Relaxed structures: PdSeS

Films of PdSeS with (010) faces were cut to different thicknesses. Each has the bulk's composition, and bare surfaces. Indices refer to the conventional cell of the ordered crystal (P21/c). The in-plane lattice was held at the bulk's, and all atoms relaxed.

PdSeS (P21/c), relaxed in PBEsol (Quantum ESPRESSO):
{"group": "P2_1/c", "cell": {"a": 5.606, "b": 5.698, "c": 7.416, "beta": 91.29}, "sites": [["Pd", "2a", 0, 0, 0], ["Pd", "2d", 0.5, 0, 0.5], ["S", "4e", 0.106, 0.116, 0.4252], ["Se", "4e", 0.3891, 0.6117, 0.3912]]}

The (010) surface of PdSeS (P21/c), 5.8 Å film, relaxed in PBEsol (Quantum ESPRESSO):
12
Lattice="7.4132 0.0126 0 -0.1353 5.6037 0 0 0 17.2022" pbc="T T F"
Se 0.951 3.532 6.184
S 2.802 0.721 6.536
Pd 0.651 5.589 7.401
Se 7.025 2.065 7.498
Pd 2.896 2.809 7.47
S 3.735 4.928 7.723
S 0.028 4.921 9.48
Se 3.319 2.059 9.704
Pd 6.603 2.815 9.733
Pd 4.358 5.595 9.801
S 6.508 0.728 10.667
Se 4.657 3.539 11.018

The (010) surface of PdSeS (P21/c), 8.6 Å film, relaxed in PBEsol (Quantum ESPRESSO):
18
Lattice="7.4132 0.0126 0 -0.1353 5.6037 0 0 0 20.0773" pbc="T T F"
Se 0.817 3.588 6.178
S 2.803 0.791 6.46
Pd 2.965 2.925 7.247
Pd 0.702 0.09 7.272
Se 6.992 2.192 7.672
S 3.723 5.072 7.754
Se 2.788 2.185 9.537
S 0.449 4.985 9.452
Pd 3.707 0.006 10.039
Pd -0.068 2.802 10.039
Se 4.49 3.431 10.541
S 6.829 0.631 10.625
S 3.555 0.544 12.323
Se 0.286 3.424 12.405
Pd 4.313 2.691 12.83
Pd 6.575 5.526 12.806
S 4.474 4.825 13.618
Se 6.461 2.028 13.9

The (010) surface of PdSeS (P21/c), 11.5 Å film, relaxed in PBEsol (Quantum ESPRESSO):
24
Lattice="7.4132 0.0126 0 -0.1353 5.6037 0 0 0 22.9525" pbc="T T F"
Se 0.854 3.544 6.187
S 2.775 0.738 6.495
Pd 0.632 0.063 7.24
Pd 2.991 2.885 7.242
Se 6.93 2.173 7.631
S 3.768 5.027 7.741
S 0.403 4.916 9.415
Se 2.941 2.142 9.507
Pd -0.042 2.728 10.002
Pd 3.611 5.55 10.03
S 6.868 0.532 10.717
Se 4.522 3.389 10.726
S 3.162 0.526 12.235
Se 0.816 3.382 12.227
Pd -0.095 5.543 12.923
Pd 3.664 2.734 12.95
Se 6.648 2.148 13.445
S 4.11 4.922 13.537
S 0.062 5.021 15.212
Se 3.224 2.167 15.322
Pd 4.339 0.069 15.713
Pd 6.697 2.891 15.711
S 6.481 0.744 16.458
Se 4.56 3.55 16.765
